Relaxed structures: ScAuSn

The outermost plane of Au on both faces of a (10-10) film of ScAuSn was replaced by Cu, Pd or Ag. The film has 12 atoms in its cell. They relaxed, at the in-plane lattice that an earlier step gave it.

A (10-10) film of ScAuSn, about 8 Å thick (on the ordered crystal's own axes), relaxed in PBEsol:
12
Lattice="4.526 0 0 0 7.0569 0 0 0 19.5327" pbc="T T F"
Sn 0 5.334 6.377
Au 0 2.624 6.589
Sc 2.263 3.639 7.841
Sc 2.263 6.851 7.833
Sn 0 1.396 8.991
Au 0 5.606 9.166
Au 2.263 2.078 10.367
Sn 2.263 4.925 10.542
Sc 0 0.11 11.692
Sc 0 3.322 11.7
Au 2.263 6.152 12.944
Sn 2.263 1.806 13.156

A (10-10) film of ScAuSn, about 8 Å thick (on the ordered crystal's own axes), with Cu for the outermost Au, relaxed in PBEsol:
12
Lattice="4.526 0 0 0 7.0569 0 0 0 19.7786" pbc="T T F"
Sn 0 5.215 6.57
Cu 0 2.681 6.814
Sc 2.263 3.647 8.026
Sc 2.263 6.82 7.978
Sn 0 1.454 9.021
Au 0 5.632 9.322
Au 2.263 2.104 10.456
Sn 2.263 4.983 10.758
Sc 0 0.119 11.752
Sc 0 3.291 11.8
Cu 2.263 6.21 12.965
Sn 2.263 1.687 13.209

A (10-10) film of ScAuSn, about 8 Å thick (on the ordered crystal's own axes), with Pd for the outermost Au, relaxed in PBEsol:
12
Lattice="4.526 0 0 0 7.0569 0 0 0 19.7786" pbc="T T F"
Sn 0 5.278 6.555
Pd 0 2.628 6.775
Sc 2.263 3.613 7.931
Sc 2.263 6.879 7.968
Sn 0 1.443 9.084
Au 0 5.609 9.321
Au 2.263 2.081 10.457
Sn 2.263 4.972 10.694
Sc 0 0.084 11.848
Sc 0 3.351 11.81
Pd 2.263 6.156 13.004
Sn 2.263 1.749 13.224

A (10-10) film of ScAuSn, about 8 Å thick (on the ordered crystal's own axes), with Ag for the outermost Au, relaxed in PBEsol:
12
Lattice="4.526 0 0 0 7.0569 0 0 0 19.7786" pbc="T T F"
Ag 0 2.494 6.553
Sn 0 5.272 6.56
Sc 2.263 6.871 7.943
Sc 2.263 3.676 7.982
Sn 0 1.47 9.071
Au 0 5.667 9.315
Au 2.263 2.138 10.464
Sn 2.263 4.999 10.708
Sc 0 0.148 11.796
Sc 0 3.342 11.836
Sn 2.263 1.744 13.219
Ag 2.263 6.022 13.226
